Crystal record: Sn2Ge2Se3Te3 (Cm)

This crystal was built from Pb2Si2Se3Te3 (Cm; itself made from Sb2Te3 by substitution) by replacing Si by Ge, then replacing Pb by Sn.

Method
LDA: plane-wave DFT, gave the structure
PET-OMat-S: machine-learned potential, relaxed for itself

Computing times, on virtual CPUs of a shared Intel Xeon (Granite Rapids) server
Method | k-points | One run
LDA | 7×4×7 | 2.1 min on 1 CPU
PET-OMat-S | n/a | under 1 s on 1 CPU
One run is the wall time to compute the 10-atom cell from scratch, at fixed geometry with those k-points, plus any analysis of its bands, orbitals and charges, which differs between methods.

The density of states is a broadened average over interpolated bands, and can be 20% or more from the value at the Fermi level itself.

Structure
data_Sn2Ge2Se3Te3
_symmetry_space_group_name_H-M 'Cm'
_symmetry_Int_Tables_number 8
_cell_length_a 18.882
_cell_length_b 4.018
_cell_length_c 6.719
_cell_angle_alpha 90
_cell_angle_beta 98.98
_cell_angle_gamma 90
loop_
_atom_site_label
_atom_site_fract_x
_atom_site_fract_y
_atom_site_fract_z
Ge1 0.3969 0 0.7999
Ge2 0.1091 0 0.705
Se1 0.1765 0 0.4004
Se2 0.002 0 0.9931
Se3 0.6803 0 0.8959
Te1 0.3125 0 0.0925
Te2 0.8154 0 0.6044
Te3 0.505 0 0.5244
Sn1 0.9082 0 0.2932
Sn2 0.594 0 0.1911

Properties
Property | Method and value
Formation energy (eV/atom) | LDA gives −0.193, PET-OMat-S gives −0.195
Volume per atom (Å³) | LDA gives 25.18, PET-OMat-S gives 27.99
Bulk modulus (GPa) | PET-OMat-S gives 26
Density of states at E_F (states/eV per atom) | LDA gives 0.40

It has no band gap in LDA, and the states at the Fermi level are mainly Te p and Se p.

Stability
At 0 K, PET-OMat-S finds no imaginary vibration in a supercell of 80 atoms.